Relaxed structures: Y3ZnGa2

Films of Y3ZnGa2 with (10-10) faces were cut to different thicknesses. Each has the bulk's composition, and bare surfaces. Indices refer to the conventional cell of the ordered crystal (P-3m1). On the cubic axes of the simpler crystal in which Zn and Ga aren't told apart, (10-10) is of the type {211}. The in-plane lattice was held at the bulk's, and all atoms relaxed.

The (10-10) surface of Y3ZnGa2 (P-3m1), 4.3 Å film, relaxed in r2SCAN:
12
Lattice="5.0385 0 0 0 12.3432 0 0 0 15.8759" pbc="T T F"
Y 0 6.928 6.446
Y 0 0.865 6.493
Zn 0 10.198 6.719
Ga 0 3.963 6.815
Y 2.519 9.249 7.816
Ga 2.519 0 7.938
Ga 2.519 6.172 7.938
Y 2.519 3.094 8.059
Ga 0 8.38 9.06
Zn 0 2.145 9.157
Y 0 5.415 9.43
Y 0 11.478 9.382

The (10-10) surface of Y3ZnGa2 (P-3m1), 4.3 Å film, relaxed in PBEsol:
12
Lattice="4.9811 0 0 0 12.2017 0 0 0 15.8759" pbc="T T F"
Y 0 0.866 6.509
Y 0 6.867 6.462
Zn 0 10.1 6.73
Ga 0 3.937 6.808
Y 2.491 9.14 7.826
Ga 2.491 0 7.938
Ga 2.491 6.101 7.938
Y 2.491 3.062 8.05
Zn 0 2.102 9.146
Ga 0 8.265 9.068
Y 0 5.334 9.414
Y 0 11.336 9.366

The (10-10) surface of Y3ZnGa2 (P-3m1), 8.6 Å film, relaxed in r2SCAN:
24
Lattice="5.0385 0 0 0 12.3432 0 0 0 20.1896" pbc="T T F"
Y 0 0.915 6.579
Y 0 7.002 6.599
Zn 0 10.25 6.634
Ga 0 4.045 6.71
Ga 2.519 6.16 7.755
Y 2.519 9.331 7.811
Ga 2.519 12.338 7.782
Y 2.519 3.159 7.894
Zn 0 2.162 9.286
Ga 0 8.343 9.283
Y 0 11.346 9.452
Y 0 5.173 9.551
Y 2.519 7.17 10.638
Y 2.519 0.997 10.738
Ga 2.519 4 10.906
Zn 2.519 10.181 10.903
Y 0 9.184 12.295
Ga 0 0.006 12.408
Y 0 3.012 12.379
Ga 0 6.183 12.435
Ga 2.519 8.298 13.48
Zn 2.519 2.093 13.556
Y 2.519 5.341 13.59
Y 2.519 11.428 13.61

The (10-10) surface of Y3ZnGa2 (P-3m1), 8.6 Å film, relaxed in PBEsol:
24
Lattice="4.9811 0 0 0 12.2017 0 0 0 20.1896" pbc="T T F"
Y 0 0.947 6.619
Ga 0 4.047 6.744
Y 0 6.976 6.655
Zn 0 10.178 6.679
Ga 2.491 6.058 7.778
Ga 2.491 12.181 7.81
Y 2.491 3.099 7.925
Y 2.491 9.208 7.862
Zn 0 2.138 9.322
Ga 0 8.245 9.323
Y 0 11.227 9.451
Y 0 5.122 9.559
Y 2.491 7.079 10.631
Y 2.491 0.975 10.738
Ga 2.491 3.956 10.866
Zn 2.491 10.064 10.868
Y 0 2.994 12.327
Y 0 9.103 12.264
Ga 0 0.02 12.38
Ga 0 6.144 12.412
Ga 2.491 8.155 13.445
Zn 2.491 2.023 13.511
Y 2.491 5.226 13.535
Y 2.491 11.255 13.571

The (10-10) surface of Y3ZnGa2 (P-3m1), 12.9 Å film, relaxed in r2SCAN:
36
Lattice="5.0385 0 0 0 12.3432 0 0 0 24.5034" pbc="T T F"
Y 0 0.93 6.492
Y 0 7.027 6.492
Zn 0 10.258 6.609
Ga 0 4.056 6.657
Ga 2.519 6.209 7.743
Ga 2.519 0.02 7.767
Y 2.519 9.308 7.775
Y 2.519 3.148 7.863
Zn 0 2.173 9.248
Ga 0 8.371 9.247
Y 0 5.226 9.434
Y 0 11.406 9.384
Y 2.519 1.058 10.824
Ga 2.519 4.062 10.824
Y 2.519 7.219 10.775
Zn 2.519 10.281 10.762
Y 0 9.258 12.232
Ga 0 0 12.252
Y 0 3.085 12.271
Ga 0 6.172 12.252
Zn 2.519 2.063 13.742
Y 2.519 5.125 13.728
Ga 2.519 8.281 13.679
Y 2.519 11.286 13.679
Y 0 0.937 15.119
Y 0 7.117 15.07
Ga 0 3.972 15.256
Zn 0 10.17 15.255
Y 2.519 9.195 16.64
Y 2.519 3.035 16.728
Ga 2.519 12.323 16.736
Ga 2.519 6.134 16.76
Ga 0 8.288 17.847
Zn 0 2.085 17.895
Y 0 5.316 18.011
Y 0 11.413 18.011

The (10-10) surface of Y3ZnGa2 (P-3m1), 12.9 Å film, relaxed in PBEsol:
36
Lattice="4.9811 0 0 0 12.2017 0 0 0 24.5034" pbc="T T F"
Y 0 0.954 6.564
Y 0 6.994 6.57
Ga 0 4.05 6.711
Zn 0 10.177 6.68
Ga 2.491 6.1 7.791
Ga 2.491 12.199 7.817
Y 2.491 3.09 7.911
Y 2.491 9.181 7.856
Zn 0 2.141 9.307
Ga 0 8.254 9.306
Y 0 11.273 9.414
Y 0 5.161 9.47
Y 2.491 1.044 10.84
Ga 2.491 4.014 10.829
Y 2.491 7.133 10.804
Zn 2.491 10.165 10.783
Y 0 9.154 12.233
Ga 0 0 12.252
Y 0 3.048 12.271
Ga 0 6.101 12.252
Zn 2.491 2.036 13.72
Y 2.491 5.069 13.699
Ga 2.491 8.188 13.674
Y 2.491 11.157 13.663
Y 0 7.041 15.034
Y 0 0.928 15.089
Ga 0 3.948 15.198
Zn 0 10.061 15.197
Y 2.491 3.02 16.648
Y 2.491 9.112 16.592
Ga 2.491 0.003 16.687
Ga 2.491 6.101 16.713
Zn 0 2.024 17.824
Ga 0 8.152 17.792
Y 0 5.208 17.933
Y 0 11.248 17.94
